Relaxed structures: MgCd2SeTe2

In MgCd2SeTe2, one Se atom in 4 was replaced by P or S. All runs used one cell of 24 atoms, in which the atoms and the lattice relaxed.

P substituting for Se in MgCd2SeTe2 (C2), 1 in 4, relaxed in PBEsol (VASP):
24
Lattice="7.5337 -4.4422 -0.0227 -7.5337 -4.4422 0.0227 0.0306 4.4422 -10.0087" pbc="T T T"
Mg 3.798 -0.06 -10.007
Te -1.882 -3.313 -8.274
Te -5.662 -1.063 -8.271
Te 1.88 -1.107 -8.286
Te -1.872 1.088 -8.28
Cd 5.707 -1.105 -6.566
Cd 1.879 1.14 -6.556
Cd 2.097 -3.258 -6.462
Cd -2.044 -1.147 -6.447
Se 0.016 -6.663 -4.965
Se -3.752 -4.439 -4.993
P 3.782 -4.44 -5.016
Se 0.015 -2.221 -5.044
Cd 2.074 -5.589 -3.562
Cd 5.467 -3.258 -3.569
Cd -1.848 -3.302 -3.453
Cd 1.857 -1.105 -3.465
Te -1.849 -5.549 -1.723
Te 1.903 -3.355 -1.728
Te -5.621 -3.313 -1.712
Te -1.841 -1.063 -1.715
Mg 0 -6.728 0
Mg -3.767 -4.502 -0.002
Mg 0 -2.278 0

S substituting for Se in MgCd2SeTe2 (C2), 1 in 4, relaxed in PBEsol (VASP):
24
Lattice="7.4677 -4.4509 -0.0063 -7.4677 -4.4509 0.0063 0.0084 4.4509 -10.0851" pbc="T T T"
Mg 3.743 -0.02 -10.079
Te -1.886 -3.3 -8.336
Te -5.604 -1.099 -8.336
Te 1.881 -1.143 -8.338
Te -1.869 1.107 -8.339
Cd 1.949 -3.346 -6.557
Cd -1.925 -1.091 -6.552
Cd 5.633 -1.084 -6.632
Cd 1.857 1.098 -6.628
Se 0.005 -2.228 -5.044
S -3.73 -0.001 -5.039
Se 3.738 -0.002 -5.046
Se 0.004 2.223 -5.041
Cd 1.934 -5.542 -3.533
Cd -1.848 -3.353 -3.457
Cd 5.527 -3.346 -3.535
Cd 1.843 -1.084 -3.46
Te -1.873 -5.593 -1.747
Te -5.573 -3.3 -1.743
Te 1.877 -3.344 -1.746
Te -1.855 -1.099 -1.743
Mg 0 -6.697 0
Mg -3.734 -4.471 -0.006
Mg 0 -2.245 0

S substituting for Se in MgCd2SeTe2 (C2), 1 in 4, relaxed in r2SCAN (VASP) (doubtful):
24
Lattice="7.5028 -4.4922 -0.0017 -7.5028 -4.4922 0.0017 0.0022 4.4922 -10.2165" pbc="T T T"
Mg 3.754 -0.005 -10.208
Te -1.889 -3.341 -8.464
Te -5.626 -1.114 -8.465
Te 1.888 -1.149 -8.465
Te -1.878 1.116 -8.466
Cd 1.95 -3.38 -6.656
Cd -1.942 -1.108 -6.654
Cd 5.652 -1.1 -6.72
Cd 1.858 1.104 -6.719
Se 0.001 -2.247 -5.112
S -3.75 0 -5.107
Se 3.752 -0.001 -5.109
Se 0.001 2.245 -5.104
Cd 1.944 -5.601 -3.562
Cd 5.555 -3.38 -3.563
Cd -1.856 -3.388 -3.497
Cd 1.853 -1.1 -3.498
Te -1.886 -5.641 -1.752
Te 1.88 -3.376 -1.751
Te -5.611 -3.341 -1.751
Te -1.874 -1.114 -1.75
Mg 0 -6.744 0
Mg -3.752 -4.497 -0.008
Mg 0 -2.251 0

S substituting for Se in MgCd2SeTe2 (C2), 1 in 4, relaxed in mBEEF (VASP) (doubtful):
24
Lattice="7.5555 -4.5106 0 -7.5555 -4.5106 0 0.0001 4.5106 -10.1688" pbc="T T T"
Mg 3.778 0 -10.156
Te -1.899 -3.359 -8.435
Te 1.899 -1.151 -8.435
Te -5.663 -1.121 -8.443
Te -1.893 1.121 -8.443
Cd 5.684 -1.112 -6.701
Cd 1.871 1.112 -6.701
Cd 1.956 -3.397 -6.643
Cd -1.956 -1.114 -6.643
Se 0 -2.255 -5.085
S -3.778 0 -5.084
Se 3.778 0 -5.084
Se 0 2.256 -5.083
Cd 1.956 -5.624 -3.526
Cd -1.871 -3.398 -3.468
Cd 5.6 -3.397 -3.526
Cd 1.872 -1.112 -3.468
Te -1.899 -5.662 -1.734
Te -5.656 -3.359 -1.734
Te 1.893 -3.389 -1.726
Te -1.893 -1.121 -1.726
Mg 0 -6.766 0
Mg -3.778 -4.511 -0.012
Mg 0 -2.255 0
